Relaxed structures: Si3N4

In Si3N4, one Si atom in 12 (4-fold site) was replaced by B, Al or Ga. All runs used one cell of 28 atoms, in which the atoms and the lattice relaxed.

B substituting for Si (4-fold site) in Si3N4 (Fd-3m), 1 in 12, relaxed in PBE (VASP):
{"group": "P-4m2", "cell": {"a": 5.46, "c": 7.73}, "sites": [["B", "1d", 0, 0, 0.5], ["N", "4j", 0, 0.2365, 0.1169], ["N", "4j", 0, 0.2526, 0.626], ["N", "4k", 0.2343, 0.5, 0.8658], ["N", "4k", 0.2653, 0.5, 0.3818], ["Si", "1b", 0.5, 0.5, 0], ["Si", "2g", 0, 0.5, 0.2512], ["Si", "4j", 0, 0.2471, 0.8703], ["Si", "4k", 0.2459, 0.5, 0.6214]]}

Al substituting for Si (4-fold site) in Si3N4 (Fd-3m), 1 in 12, relaxed in PBE (VASP):
{"group": "P-4m2", "cell": {"a": 5.533, "c": 7.842}, "sites": [["Al", "1d", 0, 0, 0.5], ["N", "4j", 0, 0.2353, 0.1172], ["N", "4j", 0, 0.2735, 0.6408], ["N", "4k", 0.2377, 0.5, 0.8711], ["N", "4k", 0.2643, 0.5, 0.3828], ["Si", "1b", 0.5, 0.5, 0], ["Si", "2g", 0, 0.5, 0.2506], ["Si", "4j", 0, 0.2524, 0.8751], ["Si", "4k", 0.2484, 0.5, 0.6274]]}

Ga substituting for Si (4-fold site) in Si3N4 (Fd-3m), 1 in 12, relaxed in PBE (VASP):
{"group": "P-4m2", "cell": {"a": 5.543, "c": 7.864}, "sites": [["Ga", "1d", 0, 0, 0.5], ["N", "4j", 0, 0.2355, 0.1171], ["N", "4j", 0, 0.2779, 0.644], ["N", "4k", 0.2387, 0.5, 0.8712], ["N", "4k", 0.264, 0.5, 0.3834], ["Si", "1b", 0.5, 0.5, 0], ["Si", "2g", 0, 0.5, 0.2511], ["Si", "4j", 0, 0.2532, 0.8767], ["Si", "4k", 0.251, 0.5, 0.6286]]}
